Relaxed structures: HfPt2Se3Te3

In HfPt2Se3Te3, one Te atom in 12 (site 3 of 3) was replaced by P, S or Cl. All runs used one cell of 36 atoms, in which the atoms and the lattice relaxed.

P substituting for Te (site 3 of 3) in HfPt2Se3Te3 (Cm), 1 in 12, relaxed in r2SCAN+D3(BJ):
36
Lattice="0.1037 -7.6681 6.0465 -0.1037 -7.6672 -6.0451 9.6509 1.9169 0.1764" pbc="T T T"
P 1.951 -7.667 -4.905
Se 8.612 -7.642 -4.377
Te 5.236 -5.789 -4.29
Se 7.486 -9.583 -1.592
Se 7.485 -5.752 -1.587
Se 7.48 -1.918 -1.611
Te 1.058 -9.574 -1.396
Te 1.044 -5.766 -1.41
Te 1.052 -1.913 -1.422
Se 4.266 -11.48 -1.196
Se 4.25 -7.671 -1.167
Se 4.256 -3.853 -1.215
Hf 6.696 -11.521 -0.003
Hf 6.718 -7.669 0.019
Hf 6.669 -3.819 -0.001
Hf 6.739 0.007 0
Pt 3.183 -13.507 0.126
Pt 9.486 -9.587 0.134
Pt 9.479 -5.753 0.149
Pt 3.211 -5.735 0.15
Pt 9.481 -1.912 0.121
Pt 3.181 -1.827 0.122
Pt 3.218 -9.602 0.168
Te 2.011 -11.562 1.462
Te 2.007 -7.663 1.48
Te 2.007 -3.778 1.45
Se 8.699 -11.533 1.66
Se 8.668 -7.675 1.69
Se 8.646 -3.819 1.666
Te 5.383 -9.602 1.778
Te 5.362 -5.739 1.772
Te 5.336 -1.873 1.756
Se 7.566 -5.751 4.434
Te 1.151 -5.752 4.631
Se 4.374 -7.668 4.816
Pt 9.678 -5.752 6.188

P substituting for Te (site 3 of 3) in HfPt2Se3Te3 (Cm), 1 in 12, relaxed in rVV10 (doubtful: it relaxed to a cell whose proportions differ from the given one's by over 8%):
36
Lattice="0.1059 -7.8369 6.0044 -0.1054 -7.8341 -6.0008 9.8508 1.9585 0.1745" pbc="T T T"
P 1.994 -7.833 -4.832
Se 8.781 -7.808 -4.292
Te 5.357 -5.912 -4.237
Se 7.614 -9.795 -1.623
Se 7.613 -5.877 -1.624
Se 7.609 -1.957 -1.638
Te 1.073 -9.781 -1.435
Te 1.058 -5.893 -1.448
Te 1.063 -1.954 -1.449
Se 4.369 -11.742 -1.207
Se 4.358 -7.839 -1.188
Se 4.362 -3.928 -1.221
Hf 6.854 -11.773 -0.001
Hf 6.882 -7.837 0.015
Hf 6.837 -3.903 0
Hf 6.899 0.005 0.008
Pt 3.242 -13.81 0.135
Pt 9.671 -9.795 0.13
Pt 3.279 -5.86 0.143
Pt 9.664 -5.879 0.143
Pt 9.666 -1.956 0.122
Pt 3.24 -1.86 0.132
Pt 3.287 -9.813 0.161
Te 2.054 -11.813 1.494
Te 2.053 -7.831 1.504
Te 2.052 -3.863 1.483
Se 8.868 -11.783 1.696
Se 8.838 -7.842 1.723
Se 8.817 -3.906 1.704
Te 5.508 -9.808 1.778
Te 5.489 -5.866 1.771
Te 5.461 -1.919 1.764
Se 7.7 -5.882 4.369
Te 1.163 -5.882 4.558
Se 4.478 -7.837 4.764
Pt 9.877 -5.879 6.158

P substituting for Te (site 3 of 3) in HfPt2Se3Te3 (Cm), 1 in 12, relaxed in HSE06+D3(BJ):
36
Lattice="0.1447 -7.6262 5.6625 -0.1485 -7.6428 -5.6834 9.4851 1.9113 0.2396" pbc="T T T"
P 1.854 -7.648 -4.513
Se 8.44 -7.627 -3.957
Te 5.098 -5.766 -3.897
Se 7.333 -9.549 -1.555
Se 7.333 -5.72 -1.55
Se 7.334 -1.901 -1.547
Te 1.038 -9.518 -1.42
Te 1.031 -5.742 -1.417
Te 1.03 -1.9 -1.388
Se 4.185 -11.454 -1.177
Se 4.176 -7.629 -1.179
Se 4.17 -3.806 -1.184
Pt 3.126 -13.443 0.135
Hf 6.596 -11.466 0.059
Pt 3.17 -9.558 0.139
Hf 6.606 -7.633 0.061
Pt 3.166 -5.71 0.139
Hf 6.568 -3.801 0.063
Hf 6.622 0.006 0.081
Pt 9.3 -9.535 0.161
Pt 9.297 -5.722 0.179
Pt 9.303 -1.908 0.175
Pt 3.127 -1.824 0.151
Te 1.969 -11.495 1.425
Te 1.975 -7.633 1.433
Te 1.974 -3.778 1.435
Se 8.576 -11.466 1.7
Se 8.545 -7.634 1.712
Se 8.529 -3.811 1.709
Te 5.285 -9.554 1.772
Te 5.275 -5.722 1.778
Te 5.244 -1.879 1.791
Se 7.481 -5.72 4.129
Te 1.171 -5.722 4.28
Se 4.331 -7.622 4.486
Pt 9.523 -5.718 5.878

S substituting for Te (site 3 of 3) in HfPt2Se3Te3 (Cm), 1 in 12, relaxed in r2SCAN+D3(BJ):
36
Lattice="0.1092 -7.6722 6.1665 -0.1094 -7.6679 -6.161 9.5655 1.9175 0.1892" pbc="T T T"
S 1.933 -7.672 -5.068
Te 5.13 -5.709 -4.278
Se 7.42 -9.591 -1.564
Se 7.426 -5.735 -1.564
Te 1.035 -1.959 -1.49
Se 7.374 -1.851 -1.485
Te 1.046 -9.575 -1.387
Te 1.087 -5.805 -1.396
Se 4.245 -11.539 -1.163
Se 4.225 -3.814 -1.167
Se 4.23 -7.675 -1.14
Pt 3.21 -13.504 0.049
Pt 3.197 -1.833 0.028
Hf 6.696 -11.498 0.069
Hf 6.679 -7.653 0.072
Hf 6.69 -3.813 0.052
Pt 9.441 -1.93 0.122
Hf 6.086 -0.005 0.062
Pt 3.217 -9.615 0.181
Pt 9.429 -9.6 0.158
Pt 9.408 -5.759 0.192
Pt 3.224 -5.734 0.194
Te 2.036 -3.728 1.439
Se 8.494 0.041 1.429
Te 2.049 -11.61 1.455
Te 2.014 -7.675 1.504
Se 8.692 -11.563 1.692
Se 8.624 -7.695 1.749
Se 8.629 -3.809 1.732
Te 5.372 -9.589 1.818
Te 5.387 -5.733 1.823
Te 5.227 -1.956 1.876
Se 4.207 -7.66 4.591
Se 7.545 -5.827 4.729
Te 1.187 -5.691 4.663
Pt 9.633 -5.741 6.232

S substituting for Te (site 3 of 3) in HfPt2Se3Te3 (Cm), 1 in 12, relaxed in rVV10 (doubtful: it relaxed to a cell whose proportions differ from the given one's by over 8%):
36
Lattice="0.0967 -7.8251 6.065 -0.099 -7.8267 -6.0671 9.8077 1.9579 0.1651" pbc="T T T"
S 1.978 -7.824 -4.925
Se 8.745 -7.782 -4.395
Te 5.33 -5.899 -4.319
Se 7.539 -9.78 -1.645
Se 7.565 -5.865 -1.638
Se 7.574 -1.972 -1.648
Te 1.052 -1.983 -1.519
Te 1.049 -9.764 -1.428
Te 1.063 -5.887 -1.421
Se 4.327 -11.785 -1.19
Se 4.308 -7.823 -1.19
Se 4.317 -3.875 -1.186
Hf 6.849 -11.726 0.034
Hf 6.827 -7.819 0.015
Hf 6.846 -3.915 0.018
Hf 6.816 -0.037 0.013
Pt 3.236 -13.764 0.063
Pt 9.608 -9.786 0.11
Pt 3.244 -1.878 0.063
Pt 9.626 -1.946 0.114
Pt 3.266 -9.81 0.165
Pt 9.613 -5.865 0.159
Pt 3.269 -5.843 0.178
Te 2.035 -11.817 1.484
Te 2.048 -7.829 1.524
Te 2.047 -3.826 1.492
Se 8.858 -11.782 1.692
Se 8.783 -7.839 1.724
Se 8.789 -3.886 1.732
Te 5.487 -9.789 1.794
Te 5.498 -5.857 1.797
Te 5.425 -1.941 1.766
Se 7.749 -5.872 4.481
Te 1.141 -5.833 4.544
Se 4.463 -7.809 4.722
Pt 9.841 -5.864 6.149

S substituting for Te (site 3 of 3) in HfPt2Se3Te3 (Cm), 1 in 12, relaxed in HSE06+D3(BJ):
36
Lattice="0.1308 -7.5995 5.8181 -0.1328 -7.5959 -5.8138 9.4147 1.9007 0.2162" pbc="T T T"
S 1.87 -7.597 -4.705
Te 5.036 -5.646 -3.92
Se 7.302 -9.493 -1.563
Se 7.301 -5.68 -1.563
Te 1.024 -1.942 -1.458
Se 7.264 -1.829 -1.475
Te 1.022 -9.468 -1.381
Te 1.086 -5.766 -1.374
Se 4.16 -11.435 -1.149
Se 4.145 -7.601 -1.123
Se 4.142 -3.771 -1.143
Pt 3.17 -13.386 0.067
Hf 6.599 -11.39 0.075
Hf 6.581 -7.577 0.089
Hf 6.598 -3.776 0.068
Pt 3.156 -1.805 0.05
Hf 5.975 -0.007 0.087
Pt 3.161 -9.526 0.19
Pt 9.265 -9.503 0.174
Pt 3.181 -5.68 0.219
Pt 9.231 -5.702 0.216
Pt 9.285 -1.923 0.152
Te 2.009 -11.503 1.449
Te 2.005 -3.689 1.443
Se 8.364 0.041 1.442
Te 1.963 -7.604 1.503
Se 8.563 -11.44 1.706
Te 5.291 -9.506 1.81
Se 8.495 -7.622 1.768
Te 5.322 -5.671 1.83
Se 8.498 -3.777 1.758
Te 5.154 -1.943 1.892
Se 4.149 -7.592 4.257
Te 1.206 -5.635 4.335
Se 7.45 -5.784 4.391
Pt 9.496 -5.679 5.915

Cl substituting for Te (site 3 of 3) in HfPt2Se3Te3 (Cm), 1 in 12, relaxed in HSE06+D3(BJ):
36
Lattice="0.1608 -7.607 5.6925 -0.1638 -7.6018 -5.686 9.5614 1.9029 0.2604" pbc="T T T"
Cl 2.237 -7.6 -4.13
Se 8.502 -7.517 -4.012
Te 5.182 -5.683 -3.891
Se 7.434 -9.508 -1.539
Se 7.379 -5.703 -1.531
Se 7.432 -1.896 -1.546
Te 1.015 -9.5 -1.375
Te 0.999 -5.715 -1.402
Te 1.032 -1.839 -1.347
Se 4.152 -11.481 -1.084
Se 4.232 -7.608 -1.096
Se 4.176 -3.723 -1.088
Hf 6.702 -11.44 0.064
Hf 6.684 -7.627 0.093
Pt 3.159 -5.679 0.147
Hf 6.702 -3.779 0.086
Hf 6.684 0.049 0.054
Pt 3.213 -13.366 0.194
Pt 3.17 -9.526 0.178
Pt 9.381 -9.519 0.22
Pt 9.34 -5.701 0.221
Pt 9.38 -1.887 0.2
Pt 3.213 -1.847 0.188
Te 1.96 -7.594 1.446
Te 1.973 -11.461 1.467
Te 1.964 -3.754 1.451
Se 8.655 -11.492 1.689
Te 5.33 -9.525 1.762
Se 8.597 -7.609 1.77
Te 5.296 -5.698 1.754
Se 8.602 -3.786 1.759
Te 5.359 -1.893 1.773
Se 7.305 -5.692 3.994
Te 1.194 -5.77 4.349
Se 4.413 -7.623 4.505
Pt 9.285 -5.705 5.693
